Relaxed structures: Sn4Se5S3

The S and Se atoms of Sn4Se5S3 were arranged in different patterns on the sites that they share. All patterns used one cell of 12 atoms with 8 of these sites, and the atoms and the lattice relaxed.

Sn4Se5S3 (Cm), Cm order with 58% unlike pairs, relaxed in PBE+D3(BJ) (GPAW):
{"group": "Cm", "cell": {"a": 13.048, "b": 7.542, "c": 5.939, "beta": 90.31}, "sites": [["S", "2a", 0.1652, 0, 0.7551], ["S", "2a", 0.1658, 0.5, 0.7523], ["S", "2a", 0.3332, 0.5, 0.2412], ["Se", "2a", 0.3338, 0, 0.2666], ["Se", "4b", 0.0845, 0.2518, 0.2698], ["Se", "4b", 0.4165, 0.2518, 0.7267], ["Sn", "2a", 0.0002, 0, 0.0025], ["Sn", "2a", 0.0009, 0.5, 0.9963], ["Sn", "4b", 0.2495, 0.2517, 0.9965]]}

Sn4Se5S3 (P3m1), relaxed in PBE+D3(BJ) (GPAW):
{"group": "P3m1", "cell": {"a": 7.539, "c": 5.928}, "sites": [["S", "3d", 0.3316, 0.1658, 0.7612], ["Se", "1a", 0, 0, 0.2797], ["Se", "1b", "1/3", "2/3", 0.7359], ["Se", "3d", 0.5011, 0.0022, 0.2767], ["Sn", "1c", "2/3", "1/3", 0.0025], ["Sn", "3d", 0.1656, 0.3313, 0.0084]]}

Sn4Se5S3 (Cm), Cm order with 50% unlike pairs, relaxed in PBE+D3(BJ) (GPAW):
{"group": "Cm", "cell": {"a": 13.051, "b": 7.542, "c": 5.935, "beta": 90.23}, "sites": [["S", "2a", 0.3322, 0, 0.7428], ["S", "4b", 0.4141, 0.2488, 0.2349], ["Se", "2a", 0.1663, 0.5, 0.2572], ["Se", "2a", 0.1677, 0, 0.2605], ["Se", "2a", 0.3338, 0.5, 0.7169], ["Se", "4b", 0.0799, 0.2485, 0.72], ["Sn", "2a", 0.4963, 0, 0.9903], ["Sn", "2a", 0.4977, 0.5, 0.9965], ["Sn", "4b", 0.2501, 0.2486, 0.9846]]}
